Relaxed structures: Y2CI2

In Y2CI2, every Y atom was replaced by Sc or La. Each began in the structure of Y2CI2, and the atoms and the lattice relaxed within its symmetry.

Y2CI2 (P-3m1), relaxed in r2SCAN+D3(BJ) (VASP):
{"group": "P-3m1", "cell": {"a": 3.856, "c": 10.48}, "sites": [["C", "1a", 0, 0, 0], ["I", "2d", "1/3", "2/3", 0.6698], ["Y", "2d", "1/3", "2/3", 0.1248]]}

Y2CI2 (P-3m1), relaxed in rev-vdW-DF2 (VASP):
{"group": "P-3m1", "cell": {"a": 3.842, "c": 10.438}, "sites": [["C", "1a", 0, 0, 0], ["I", "2d", "1/3", "2/3", 0.668], ["Y", "2d", "1/3", "2/3", 0.1253]]}

Y2CI2 (P-3m1), relaxed in BEEF-vdW (VASP):
{"group": "P-3m1", "cell": {"a": 3.885, "c": 10.928}, "sites": [["C", "1a", 0, 0, 0], ["I", "2d", "1/3", "2/3", 0.6813], ["Y", "2d", "1/3", "2/3", 0.1198]]}

Y2CI2 (P-3m1), relaxed in HSE06+D3(BJ) (VASP):
{"group": "P-3m1", "cell": {"a": 3.799, "c": 10.201}, "sites": [["C", "1a", 0, 0, 0], ["I", "2d", "1/3", "2/3", 0.6631], ["Y", "2d", "1/3", "2/3", 0.1272]]}

Y2CI2 (P-3m1), relaxed in vdW-DF-cx (SIESTA):
{"group": "P-3m1", "cell": {"a": 3.831, "c": 10.379}, "sites": [["C", "1a", 0, 0, 0], ["I", "2d", "1/3", "2/3", 0.6668], ["Y", "2d", "1/3", "2/3", 0.1259]]}

Sc2CI2 (P-3m1), relaxed in r2SCAN+D3(BJ) (VASP):
{"group": "P-3m1", "cell": {"a": 3.65, "c": 10.024}, "sites": [["C", "1a", 0, 0, 0], ["I", "2d", "1/3", "2/3", 0.679], ["Sc", "2d", "1/3", "2/3", 0.1178]]}

Sc2CI2 (P-3m1), relaxed in rev-vdW-DF2 (VASP):
{"group": "P-3m1", "cell": {"a": 3.637, "c": 9.996}, "sites": [["C", "1a", 0, 0, 0], ["I", "2d", "1/3", "2/3", 0.6777], ["Sc", "2d", "1/3", "2/3", 0.1178]]}

Sc2CI2 (P-3m1), relaxed in HSE06+D3(BJ) (VASP):
{"group": "P-3m1", "cell": {"a": 3.599, "c": 9.752}, "sites": [["C", "1a", 0, 0, 0], ["I", "2d", "1/3", "2/3", 0.6725], ["Sc", "2d", "1/3", "2/3", 0.12]]}

La2CI2 (P-3m1), relaxed in rev-vdW-DF2 (VASP):
{"group": "P-3m1", "cell": {"a": 4.084, "c": 10.837}, "sites": [["C", "1a", 0, 0, 0], ["I", "2d", "1/3", "2/3", 0.659], ["La", "2d", "1/3", "2/3", 0.1327]]}

La2CI2 (P-3m1), relaxed in BEEF-vdW (VASP):
{"group": "P-3m1", "cell": {"a": 4.137, "c": 11.308}, "sites": [["C", "1a", 0, 0, 0], ["I", "2d", "1/3", "2/3", 0.6717], ["La", "2d", "1/3", "2/3", 0.1272]]}

La2CI2 (P-3m1), relaxed in HSE06+D3(BJ) (VASP):
{"group": "P-3m1", "cell": {"a": 4.034, "c": 10.58}, "sites": [["C", "1a", 0, 0, 0], ["I", "2d", "1/3", "2/3", 0.6532], ["La", "2d", "1/3", "2/3", 0.1351]]}

La2CI2 (P-3m1), relaxed in vdW-DF-cx (SIESTA):
{"group": "P-3m1", "cell": {"a": 4.071, "c": 10.803}, "sites": [["C", "1a", 0, 0, 0], ["I", "2d", "1/3", "2/3", 0.6565], ["La", "2d", "1/3", "2/3", 0.1339]]}

La2CI2 (P-3m1), held on the lattice of Y2CI2, relaxed in r2SCAN+D3(BJ) (VASP):
{"group": "P-3m1", "cell": {"a": 3.857, "c": 10.481}, "sites": [["C", "1a", 0, 0, 0], ["I", "2d", "1/3", "2/3", 0.643], ["La", "2d", "1/3", "2/3", 0.1387]]}

La2CI2 (P-3m1), held on the lattice of Y2CI2, relaxed in rev-vdW-DF2 (VASP):
{"group": "P-3m1", "cell": {"a": 3.843, "c": 10.437}, "sites": [["C", "1a", 0, 0, 0], ["I", "2d", "1/3", "2/3", 0.6414], ["La", "2d", "1/3", "2/3", 0.1394]]}

La2CI2 (P-3m1), held on the lattice of Y2CI2, relaxed in HSE06+D3(BJ) (VASP):
{"group": "P-3m1", "cell": {"a": 3.798, "c": 10.203}, "sites": [["C", "1a", 0, 0, 0], ["I", "2d", "1/3", "2/3", 0.6376], ["La", "2d", "1/3", "2/3", 0.1412]]}
